Cubic Nd5Pr3Ni2Cd2 from first principles

The starting structure is that of MgNd4Pt (F-43m), with the Nd on one of its sites replaced by Pr, Pt replaced by Ni, and Mg replaced by Cd.

Method
VASP relaxed the atoms and the lattice in PBE, with PBE PAW potentials (Ni_pv, Cd, Pr_3, Nd_3), a 520 eV cutoff, Gaussian smearing of 0.1 eV and 3×3×3 k-points along the computed cell's own vectors. The spins are collinear and spin–orbit coupling is left out, so no moment has an orbital part. An atom's moment is the part within a sphere round it, so the atoms' moments needn't add up to the cell's.

Computing times, on virtual CPUs of a shared Intel Xeon server
Method | k-points | Work | Runs | Total CPU time
PBE (VASP) | 3×3×3 | 1 cell of 24 atoms, relaxed | 4 | 3.9 h
A total includes any relaxation, mostly from another method's geometry, and further runs for band edges, spin states, other properties or references, whose cells and meshes can differ.

The 4f electrons of Pr are frozen in the core, as in Pr³⁺, so no computed moment includes theirs. By Hund's rules the free ion has 3.2 μB, from spin and orbit together, and a crystal's field can lower that. The 4f electrons of Nd are frozen in the core, as in Nd³⁺, so no computed moment includes theirs. By Hund's rules the free ion has 3.27 μB, from spin and orbit together, and a crystal's field can lower that. The PBE formation energy is against the pure elements, each relaxed by the same method, and has no fitted corrections. In a test on known compounds, such values lay typically 0.05 eV per atom from measured enthalpies, and over 0.18 in one case of ten. It doesn't show whether the crystal is stable against other compounds.

Results
Net spin moment of the 24-atom cell, without the 4f electrons of Pr and Nd: PBE gives 0.00 μB
Formation energy: PBE gives −0.246 eV/atom
Volume: PBE gives 28.45 Å³ per atom

In PBE the state given has no atom with a moment of 0.1 μB or more, and no gap or one of under 0.1 eV. Its spins started with sizes of 1.5 μB on Ni. The crystal was first relaxed from a start with parallel spins, and two other patterns of signs were then tried at that geometry. Both ended with much the same moments as the first. An order that wasn't tried may lie lower. The relaxation kept the symmetry of the atoms and their starting spins. Any distortions of under 0.02 Å were then averaged out.

Structure
The crystal is cubic, F-43m (No. 216), with a = 13.977 Å. These and the sites are of the conventional cell, and the computed one has 24 atoms.

Element | Site | Position | Spin moment in PBE, without the 4f electrons of Pr and Nd (μB)
Ni | 16e | 0.1076, 0.1076, 0.3924 | 0.00
Cd | 16e | 0.1703, 0.1703, 0.8297 | 0.00
Pr | 24f | 0, 0, 0.1876 | 0.00
Nd | 16e | 0.0981, 0.0981, 0.5981 | 0.00
Nd | 24g | 0.0593, 1/4, 1/4 | 0.00